Relaxed structures: ZnSnP2

A uniaxial stress strained ZnSnP2 along [110]. Positive strain is tensile. The atoms and the rest of the lattice relaxed, so that the only stress is the imposed one.

ZnSnP2 (I-42d), relaxed in r2SCAN:
{"group": "I-42d", "cell": {"a": 5.65, "c": 11.326}, "sites": [["P", "8d", 0.2283, 0.75, 0.125], ["Sn", "4b", 0, 0, 0.5], ["Zn", "4a", 0, 0, 0]]}

ZnSnP2 (I-42d), -3% uniaxial strain along [110], relaxed in r2SCAN:
{"group": "Fdd2", "cell": {"a": 7.751, "b": 7.994, "c": 11.482}, "sites": [["P", "16b", 0.0117, 0.2387, 0.1238], ["Sn", "8a", 0, 0, 0.5013], ["Zn", "8a", 0, 0, 0.001]]}

ZnSnP2 (I-42d), -3% uniaxial strain along [110], relaxed in PBEsol:
{"group": "Fdd2", "cell": {"a": 7.712, "b": 7.955, "c": 11.444}, "sites": [["P", "16b", 0.0132, 0.2374, 0.1238], ["Sn", "8a", 0, 0, 0.5012], ["Zn", "8a", 0, 0, 0.0012]]}

ZnSnP2 (I-42d), -1.5% uniaxial strain along [110], relaxed in r2SCAN:
{"group": "Fdd2", "cell": {"a": 7.871, "b": 7.992, "c": 11.405}, "sites": [["P", "16b", 0.0113, 0.2389, 0.1244], ["Sn", "8a", 0, 0, 0.5007], ["Zn", "8a", 0, 0, 0.0005]]}

ZnSnP2 (I-42d), -1.5% uniaxial strain along [110], relaxed in PBEsol:
{"group": "Fdd2", "cell": {"a": 7.831, "b": 7.952, "c": 11.363}, "sites": [["P", "16b", 0.0127, 0.2376, 0.1244], ["Sn", "8a", 0, 0, 0.5006], ["Zn", "8a", 0, 0, 0.0006]]}

ZnSnP2 (I-42d), +1.5% uniaxial strain along [110], relaxed in r2SCAN:
{"group": "Fdd2", "cell": {"a": 7.991, "b": 8.111, "c": 11.245}, "sites": [["P", "16b", 0.0106, 0.2396, 0.3745], ["Sn", "8a", 0, 0, 0.7507], ["Zn", "8a", 0, 0, 0.2504]]}

ZnSnP2 (I-42d), +1.5% uniaxial strain along [110], relaxed in PBEsol:
{"group": "Fdd2", "cell": {"a": 7.949, "b": 8.069, "c": 11.198}, "sites": [["P", "16b", 0.012, 0.2382, 0.3744], ["Sn", "8a", 0, 0, 0.7506], ["Zn", "8a", 0, 0, 0.2505]]}

ZnSnP2 (I-42d), +3% uniaxial strain along [110], relaxed in r2SCAN:
{"group": "Fdd2", "cell": {"a": 7.991, "b": 8.231, "c": 11.163}, "sites": [["P", "16b", 0.0104, 0.24, 0.3739], ["Sn", "8a", 0, 0, 0.7514], ["Zn", "8a", 0, 0, 0.2507]]}

ZnSnP2 (I-42d), +3% uniaxial strain along [110], relaxed in PBEsol:
{"group": "Fdd2", "cell": {"a": 7.949, "b": 8.189, "c": 11.112}, "sites": [["P", "16b", 0.0118, 0.2387, 0.3739], ["Sn", "8a", 0, 0, 0.7513], ["Zn", "8a", 0, 0, 0.251]]}

ZnSnP2 (I-42d), +3% uniaxial strain along [110], other dimensions held, relaxed in r2SCAN:
{"group": "Fdd2", "cell": {"a": 7.991, "b": 8.231, "c": 11.326}, "sites": [["P", "16b", 0.0102, 0.2402, 0.374], ["Sn", "8a", 0, 0, 0.7513], ["Zn", "8a", 0, 0, 0.2507]]}

ZnSnP2 (I-42d), +3% uniaxial strain along [110], other dimensions held, relaxed in PBEsol:
{"group": "Fdd2", "cell": {"a": 7.95, "b": 8.189, "c": 11.281}, "sites": [["P", "16b", 0.0117, 0.2388, 0.3739], ["Sn", "8a", 0, 0, 0.7512], ["Zn", "8a", 0, 0, 0.2509]]}
